Relaxed structures: TiCu2Al

In TiCu2Al, one Cu atom in 16 was replaced by Mn, Fe or Pt. All runs used one cell of 32 atoms, in which the atoms and the lattice relaxed.

TiCu2Al (P63/mmc), relaxed in HSE06:
{"group": "P6_3/mmc", "cell": {"a": 4.125, "c": 7.599}, "sites": [["Al", "2a", 0, 0, 0], ["Cu", "4f", "1/3", "2/3", 0.5889], ["Ti", "2c", "1/3", "2/3", 0.25]]}

Mn substituting for Cu in TiCu2Al (P63/mmc), 1 in 16, relaxed in r2SCAN:
{"group": "P3m1", "cell": {"a": 8.202, "c": 7.611}, "sites": [["Al", "1b", "1/3", "2/3", 0.5096], ["Al", "1b", "1/3", "2/3", 0.9836], ["Al", "3d", 0.3291, 0.1646, 0.4988], ["Al", "3d", 0.3339, 0.1669, 0.0095], ["Cu", "1a", 0, 0, 0.9254], ["Cu", "1c", "2/3", "1/3", 0.0925], ["Cu", "1c", "2/3", "1/3", 0.4159], ["Cu", "3d", 0.1682, 0.3365, 0.4084], ["Cu", "3d", 0.169, 0.3379, 0.0858], ["Cu", "3d", 0.5005, 0.0011, 0.5866], ["Cu", "3d", 0.5011, 0.0022, 0.9085], ["Mn", "1a", 0, 0, 0.5923], ["Ti", "1a", 0, 0, 0.2582], ["Ti", "1c", "2/3", "1/3", 0.7512], ["Ti", "3d", 0.0009, 0.5005, 0.2489], ["Ti", "3d", 0.1557, 0.3114, 0.7439]]}

Mn substituting for Cu in TiCu2Al (P63/mmc), 1 in 16, relaxed in PBEsol:
{"group": "P3m1", "cell": {"a": 8.176, "c": 7.567}, "sites": [["Al", "1a", 0, 0, 0.014], ["Al", "1a", 0, 0, 0.4931], ["Al", "3d", 0.0007, 0.5003, 0.9909], ["Al", "3d", 0.5018, 0.0036, 0.5006], ["Cu", "1b", "1/3", "2/3", 0.5844], ["Cu", "1b", "1/3", "2/3", 0.9074], ["Cu", "1c", "2/3", "1/3", 0.0754], ["Cu", "3d", 0.167, 0.334, 0.4132], ["Cu", "3d", 0.1676, 0.3353, 0.0916], ["Cu", "3d", 0.3294, 0.1647, 0.9139], ["Cu", "3d", 0.3309, 0.1654, 0.5914], ["Mn", "1c", "2/3", "1/3", 0.4093], ["Ti", "1b", "1/3", "2/3", 0.2487], ["Ti", "1c", "2/3", "1/3", 0.7415], ["Ti", "3d", 0.166, 0.3321, 0.7511], ["Ti", "3d", 0.3551, 0.1775, 0.256]]}

Mn substituting for Cu in TiCu2Al (P63/mmc), 1 in 16, relaxed in HSE06:
{"group": "P3m1", "cell": {"a": 8.239, "c": 7.62}, "sites": [["Al", "1b", "1/3", "2/3", 0.01], ["Al", "1b", "1/3", "2/3", 0.4946], ["Al", "3d", 0.3319, 0.166, 0.9903], ["Al", "3d", 0.3392, 0.1696, 0.4989], ["Cu", "1a", 0, 0, 0.5839], ["Cu", "1a", 0, 0, 0.9074], ["Cu", "1c", "2/3", "1/3", 0.0737], ["Cu", "3d", 0.0026, 0.5013, 0.5922], ["Cu", "3d", 0.0035, 0.5018, 0.9147], ["Cu", "3d", 0.1662, 0.3323, 0.0924], ["Cu", "3d", 0.1663, 0.3326, 0.414], ["Mn", "1c", "2/3", "1/3", 0.4061], ["Ti", "1a", 0, 0, 0.2495], ["Ti", "1c", "2/3", "1/3", 0.7406], ["Ti", "3d", 0.167, 0.334, 0.7516], ["Ti", "3d", 0.5125, 0.0249, 0.2574]]}

Fe substituting for Cu in TiCu2Al (P63/mmc), 1 in 16, relaxed in r2SCAN:
{"group": "P3m1", "cell": {"a": 8.199, "c": 7.592}, "sites": [["Al", "1c", "2/3", "1/3", 0.021], ["Al", "1c", "2/3", "1/3", 0.4823], ["Al", "3d", 0.1661, 0.3321, 0.9879], ["Al", "3d", 0.1688, 0.3375, 0.5029], ["Cu", "1a", 0, 0, 0.5838], ["Cu", "1a", 0, 0, 0.9067], ["Cu", "1b", "1/3", "2/3", 0.0757], ["Cu", "3d", 0.3307, 0.1653, 0.0919], ["Cu", "3d", 0.331, 0.1655, 0.4134], ["Cu", "3d", 0.5021, 0.0041, 0.5909], ["Cu", "3d", 0.5025, 0.0049, 0.9145], ["Fe", "1b", "1/3", "2/3", 0.4125], ["Ti", "1a", 0, 0, 0.2484], ["Ti", "1b", "1/3", "2/3", 0.7418], ["Ti", "3d", 0.0245, 0.5123, 0.2568], ["Ti", "3d", 0.335, 0.1675, 0.7511]]}

Fe substituting for Cu in TiCu2Al (P63/mmc), 1 in 16, relaxed in PBEsol:
{"group": "P3m1", "cell": {"a": 8.173, "c": 7.549}, "sites": [["Al", "1b", "1/3", "2/3", 0.0161], ["Al", "1b", "1/3", "2/3", 0.4871], ["Al", "3d", 0.3321, 0.1661, 0.9893], ["Al", "3d", 0.3372, 0.1686, 0.5017], ["Cu", "1a", 0, 0, 0.5842], ["Cu", "1a", 0, 0, 0.9069], ["Cu", "1c", "2/3", "1/3", 0.0768], ["Cu", "3d", 0.0031, 0.5015, 0.5909], ["Cu", "3d", 0.0039, 0.5019, 0.9141], ["Cu", "3d", 0.1656, 0.3312, 0.0918], ["Cu", "3d", 0.1658, 0.3317, 0.4133], ["Fe", "1c", "2/3", "1/3", 0.4127], ["Ti", "1a", 0, 0, 0.2485], ["Ti", "1c", "2/3", "1/3", 0.7417], ["Ti", "3d", 0.1676, 0.3351, 0.751], ["Ti", "3d", 0.5115, 0.023, 0.2565]]}

Fe substituting for Cu in TiCu2Al (P63/mmc), 1 in 16, relaxed in HSE06:
{"group": "P3m1", "cell": {"a": 8.232, "c": 7.605}, "sites": [["Al", "1c", "2/3", "1/3", 0.5183], ["Al", "1c", "2/3", "1/3", 0.9833], ["Al", "3d", 0.1655, 0.3309, 0.0133], ["Al", "3d", 0.1693, 0.3385, 0.4988], ["Cu", "1a", 0, 0, 0.0939], ["Cu", "1a", 0, 0, 0.4164], ["Cu", "1b", "1/3", "2/3", 0.926], ["Cu", "3d", 0.331, 0.1655, 0.5858], ["Cu", "3d", 0.3318, 0.1659, 0.9067], ["Cu", "3d", 0.5019, 0.0037, 0.4085], ["Cu", "3d", 0.502, 0.004, 0.0849], ["Fe", "1b", "1/3", "2/3", 0.5881], ["Ti", "1a", 0, 0, 0.7507], ["Ti", "1b", "1/3", "2/3", 0.2597], ["Ti", "3d", 0.0295, 0.5147, 0.7416], ["Ti", "3d", 0.3349, 0.1674, 0.2482]]}

Pt substituting for Cu in TiCu2Al (P63/mmc), 1 in 16, relaxed in r2SCAN:
{"group": "P3m1", "cell": {"a": 8.242, "c": 7.625}, "sites": [["Al", "1b", "1/3", "2/3", 0.0039], ["Al", "1b", "1/3", "2/3", 0.4929], ["Al", "3d", 0.3299, 0.165, 0.5108], ["Al", "3d", 0.3321, 0.166, 0.9896], ["Cu", "1a", 0, 0, 0.5873], ["Cu", "1a", 0, 0, 0.9085], ["Cu", "1c", "2/3", "1/3", 0.0781], ["Cu", "3d", 0.0014, 0.5007, 0.9121], ["Cu", "3d", 0.0056, 0.5028, 0.5897], ["Cu", "3d", 0.165, 0.3301, 0.0899], ["Cu", "3d", 0.1656, 0.3312, 0.4124], ["Pt", "1c", "2/3", "1/3", 0.4124], ["Ti", "1a", 0, 0, 0.2481], ["Ti", "1c", "2/3", "1/3", 0.7527], ["Ti", "3d", 0, 0.5, 0.2499], ["Ti", "3d", 0.168, 0.3361, 0.751]]}

Pt substituting for Cu in TiCu2Al (P63/mmc), 1 in 16, relaxed in PBEsol:
{"group": "P3m1", "cell": {"a": 8.215, "c": 7.582}, "sites": [["Al", "1c", "2/3", "1/3", 0.0016], ["Al", "1c", "2/3", "1/3", 0.4951], ["Al", "3d", 0.1646, 0.3293, 0.508], ["Al", "3d", 0.166, 0.3321, 0.9926], ["Cu", "1a", 0, 0, 0.588], ["Cu", "1a", 0, 0, 0.9089], ["Cu", "1b", "1/3", "2/3", 0.0784], ["Cu", "3d", 0.3311, 0.1655, 0.0899], ["Cu", "3d", 0.3322, 0.1661, 0.4122], ["Cu", "3d", 0.5004, 0.0008, 0.9117], ["Cu", "3d", 0.5023, 0.0046, 0.5897], ["Pt", "1b", "1/3", "2/3", 0.4124], ["Ti", "1a", 0, 0, 0.2483], ["Ti", "1b", "1/3", "2/3", 0.7528], ["Ti", "3d", 0.3355, 0.1677, 0.751], ["Ti", "3d", 0.5001, 0.0002, 0.2497]]}

Pt substituting for Cu in TiCu2Al (P63/mmc), 1 in 16, relaxed in HSE06:
{"group": "P3m1", "cell": {"a": 8.281, "c": 7.623}, "sites": [["Al", "1c", "2/3", "1/3", 0.5064], ["Al", "1c", "2/3", "1/3", 0.9978], ["Al", "3d", 0.1674, 0.3349, 0.0094], ["Al", "3d", 0.1683, 0.3366, 0.4916], ["Cu", "1a", 0, 0, 0.921], ["Cu", "1b", "1/3", "2/3", 0.0919], ["Cu", "1b", "1/3", "2/3", 0.4132], ["Cu", "3d", 0.0013, 0.5007, 0.5874], ["Cu", "3d", 0.0024, 0.5012, 0.9098], ["Cu", "3d", 0.3339, 0.167, 0.088], ["Cu", "3d", 0.338, 0.169, 0.4104], ["Pt", "1a", 0, 0, 0.5857], ["Ti", "1a", 0, 0, 0.2472], ["Ti", "1b", "1/3", "2/3", 0.7523], ["Ti", "3d", 0.3304, 0.1652, 0.7496], ["Ti", "3d", 0.5012, 0.0023, 0.2488]]}
